Relaxed structures: GaAlAsBi

The amount of Si in strained GaAlAsBi was varied, by putting it in place of one Ga atom in cells of 32 and 16 atoms. In each cell the atoms and the lattice normal to the strained plane relaxed.

GaAlAsBi (I212121), under +2% of biaxial strain in the (001) plane ({001} on the underlying tetragonal axes), relaxed in PBEsol (VASP):
{"group": "I2_12_12_1", "cell": {"a": 6.132, "b": 6.136, "c": 11.66}, "sites": [["Al", "4b", 0.25, 0.0375, 0], ["As", "4c", 0, 0.25, 0.1258], ["Bi", "4c", 0, 0.25, 0.6236], ["Ga", "4a", 0.2179, 0.5, 0.25]]}

GaAlAsBi (I212121), under +2% of biaxial strain in the (001) plane ({001} on the underlying tetragonal axes), relaxed in r2SCAN (VASP):
{"group": "I2_12_12_1", "cell": {"a": 6.132, "b": 6.136, "c": 11.713}, "sites": [["Al", "4b", 0.25, 0.0373, 0], ["As", "4c", 0, 0.25, 0.1252], ["Bi", "4c", 0, 0.25, 0.6234], ["Ga", "4a", 0.2181, 0.5, 0.25]]}

Si substituting for Ga in GaAlAsBi (I212121), under +2% of biaxial strain in the (001) plane ({001} on the underlying tetragonal axes), 12.5% Si, relaxed in PBEsol (VASP):
32
Lattice="6.1364 6.1319 0.0073 -6.1364 6.1319 -0.0073 0.0143 6.1319 11.6328" pbc="T T T"
Ga -1.547 3.271 0.036
Ga 1.534 5.93 0.002
Si -4.602 5.952 -0.005
Bi -3.068 7.661 1.45
As 0.04 10.755 1.397
As 0.004 4.598 1.456
Bi 3.069 7.652 1.482
Al 1.288 3.051 2.912
Al -1.313 6.109 2.916
Al 1.333 9.219 2.905
Al -1.268 12.282 2.893
As -0.008 7.684 4.335
Bi -3.029 10.705 4.298
Bi 3.062 10.739 4.39
As 0.018 13.783 4.395
Ga 1.55 6.327 5.751
Ga -1.527 8.993 5.815
Ga 4.609 8.993 5.822
Ga 1.532 12.459 5.886
Bi 0.021 4.607 7.247
As 3.065 7.651 7.242
As -3.046 7.684 7.294
Bi -0.025 10.705 7.332
Al -4.387 9.219 8.724
Al 1.795 9.183 8.724
Al 4.396 12.241 8.72
Al -1.786 12.282 8.736
Bi 0.014 7.661 10.179
As 3.079 10.73 10.18
As -3.094 10.755 10.232
Bi 0.014 13.784 10.155
Ga -1.507 15.535 11.593

Si substituting for Ga in GaAlAsBi (I212121), under +2% of biaxial strain in the (001) plane ({001} on the underlying tetragonal axes), 12.5% Si, relaxed in r2SCAN (VASP):
32
Lattice="6.1364 6.1319 0.0076 -6.1364 6.1319 -0.0076 0.0149 6.1319 11.6946" pbc="T T T"
Ga -1.548 3.272 0.029
Si -4.602 5.94 -0.006
Ga 1.534 5.929 0.002
As 0.042 10.753 1.413
As 0.002 4.597 1.47
Bi -3.068 7.658 1.454
Bi 3.07 7.653 1.489
Al 1.292 3.051 2.924
Al -1.314 6.111 2.93
Al 1.335 9.214 2.922
Al -1.274 12.28 2.908
Bi -3.032 10.706 4.322
As -0.007 7.681 4.355
Bi 3.059 10.742 4.408
As 0.013 13.787 4.405
Ga 1.557 6.333 5.787
Ga -1.527 8.994 5.845
Ga 4.61 9 5.853
Ga 1.526 12.465 5.911
Bi 0.024 4.61 7.29
As -3.046 7.681 7.335
As 3.071 7.655 7.293
Bi -0.021 10.706 7.369
Al -4.389 9.214 8.769
Al 1.791 9.183 8.774
Al 4.398 12.243 8.768
Al -1.779 12.28 8.782
Bi 0.015 7.658 10.237
As 3.081 10.728 10.228
Bi 0.013 13.785 10.21
As -3.095 10.753 10.277
Ga -1.505 15.536 11.662

Si substituting for Ga in GaAlAsBi (I212121), under +2% of biaxial strain in the (001) plane ({001} on the underlying tetragonal axes), 25% Si, relaxed in PBEsol (VASP):
16
Lattice="3.0523 3.064 -5.7827 3.0841 3.0678 5.8008 6.1364 -6.1319 0.0142" pbc="T T T"
Al 7.928 -3.065 -2.889
Al 4.36 0.013 -2.881
As 3.027 -1.511 -1.394
As 9.19 -1.533 -1.419
Bi 6.129 1.522 -1.447
Si 1.547 -0.194 0.016
Ga 7.659 -0.202 0.012
Ga 4.615 3.286 -0.032
Ga 4.598 -2.87 0.057
Bi 3.078 1.544 1.437
As 6.17 4.612 1.403
As 6.151 -1.519 1.483
Bi 9.187 1.497 1.513
Al 7.433 -3.086 2.908
Al 4.818 0.003 2.916
Bi 9.24 -1.561 4.357

Si substituting for Ga in GaAlAsBi (I212121), under +2% of biaxial strain in the (001) plane ({001} on the underlying tetragonal axes), 25% Si, relaxed in r2SCAN (VASP):
16
Lattice="3.0522 3.0642 -5.818 3.0842 3.0677 5.8362 6.1364 -6.1319 0.0145" pbc="T T T"
Al 7.923 -3.065 -2.908
Al 4.369 0.014 -2.9
As 3.028 -1.512 -1.415
As 9.184 -1.53 -1.435
Bi 6.12 1.53 -1.447
Ga 4.611 -2.861 0.048
Si 1.547 -0.208 0.013
Ga 7.66 -0.192 0.012
Ga 4.597 3.291 -0.021
Bi 3.075 1.534 1.449
As 6.169 4.609 1.419
As 6.158 -1.518 1.501
Bi 9.195 1.506 1.518
Al 7.436 -3.09 2.927
Al 4.815 -0.007 2.936
Bi 9.244 -1.566 4.383
